Nb2V2CN3 (Cm)

The starting structure is that of NbN (Fm-3m), with 1/2 of the Nb replaced by V and 1/4 of the N replaced by C in one ordered arrangement.

How was it computed?
PBE: plane-wave DFT, gave the structure
PET-MAD-S 1.6: machine-learned potential, relaxed for itself

Computing times, on virtual CPUs of a shared Intel Xeon (Granite Rapids) server
Method | k-points | One run
PBE | 13×13×8 | 86 s on 4 CPUs
r2SCAN | 13×13×8 | 2.6 min on 2 CPUs
PET-MAD-S 1.6 | n/a | under 1 s on 1 CPU
One run is the wall time to compute the 8-atom cell from scratch, at fixed geometry with those k-points, plus any analysis of its bands, orbitals and charges, which differs between methods.

The density of states is a broadened average over interpolated bands, and can be 20% or more from the value at the Fermi level itself. The formation energy's elemental references include diamond-cubic C.

Where are the atoms?
The crystal is monoclinic (Cm). Its primitive cell in extended XYZ format, in Å:
8
Lattice="5.0565 -1.5284 -0.0162 5.0565 1.5284 -0.0162 -0.9361 0 5.2074" pbc="T T T"
C 4.525 0 2.621
N -0.857 0 5.154
N 1.808 0 3.916
N 7.36 0 1.262
V 5.303 0 4.475
V 8.438 0 3.236
Nb 0.9 0 2.063
Nb 3.706 0 0.592

What does the calculation predict?
Method | Formation energy (eV/atom) | Volume per atom (Å³) | Bulk modulus (GPa) | Density of states at E_F (states/eV per atom)
PBE | −0.872 | 10.06 | n/a | 0.47
PET-MAD-S 1.6 | −1.053 | 9.96 | 259 | n/a

It has no band gap in PBE, and the states at the Fermi level are mainly V d and Nb d.

What is known of its stability?
At 0 K, PET-MAD-S 1.6 finds it unstable, with imaginary vibration in a supercell of 64 atoms (down to 94i cm⁻¹).